Relaxed structures: Pd4Ni

In Pd4Ni, a fraction x of the Ni atoms was replaced by Pt. Every composition used one cell of 10 atoms with 2 of these sites, and the atoms and the lattice relaxed.

Pd4Ni (Fmmm), spin-polarized, relaxed in PBEsol:
{"group": "Fmmm", "cell": {"a": 3.838, "b": 3.839, "c": 18.73}, "sites": [["Ni", "4a", 0, 0, 0], ["Pd", "8i", 0, 0, 0.197], ["Pd", "8i", 0, 0, 0.4092]]}

Pd4Ni (Fmmm), spin-polarized, relaxed in r2SCAN:
{"group": "Fmmm", "cell": {"a": 3.885, "b": 3.886, "c": 18.751}, "sites": [["Ni", "4a", 0, 0, 0], ["Pd", "8i", 0, 0, 0.1968], ["Pd", "8i", 0, 0, 0.4103]]}

Pd4Ni (Fmmm), spin-polarized, relaxed in HSE06:
{"group": "Fmmm", "cell": {"a": 3.872, "b": 3.877, "c": 19.189}, "sites": [["Ni", "4a", 0, 0, 0], ["Pd", "8i", 0, 0, 0.1973], ["Pd", "8i", 0, 0, 0.4082]]}

Pd8NiPt (Cmmm), spin-polarized, relaxed in r2SCAN (doubtful):
{"group": "Cmmm", "cell": {"a": 3.877, "b": 19.464, "c": 3.875}, "sites": [["Ni", "2c", 0, 0.5, 0.5], ["Pd", "4i", 0, 0.1986, 0], ["Pd", "4i", 0, 0.4038, 0], ["Pd", "4j", 0, 0.0962, 0.5], ["Pd", "4j", 0, 0.3011, 0.5], ["Pt", "2a", 0, 0, 0]]}

Pd8NiPt (Cmmm), spin-polarized, relaxed in HSE06 (doubtful):
{"group": "Cmmm", "cell": {"a": 3.893, "b": 19.647, "c": 3.857}, "sites": [["Ni", "2c", 0, 0.5, 0.5], ["Pd", "4i", 0, 0.1977, 0], ["Pd", "4i", 0, 0.4046, 0], ["Pd", "4j", 0, 0.0982, 0.5], ["Pd", "4j", 0, 0.2994, 0.5], ["Pt", "2a", 0, 0, 0]]}

Pd4Pt (Fmmm), relaxed in PBEsol:
{"group": "Fmmm", "cell": {"a": 3.886, "b": 3.89, "c": 19.351}, "sites": [["Pd", "8i", 0, 0, 0.2], ["Pd", "8i", 0, 0, 0.3997], ["Pt", "4a", 0, 0, 0]]}

Pd4Pt (Fmmm), relaxed in r2SCAN:
{"group": "Fmmm", "cell": {"a": 3.912, "b": 3.925, "c": 19.5}, "sites": [["Pd", "8i", 0, 0, 0.1999], ["Pd", "8i", 0, 0, 0.3999], ["Pt", "4a", 0, 0, 0]]}
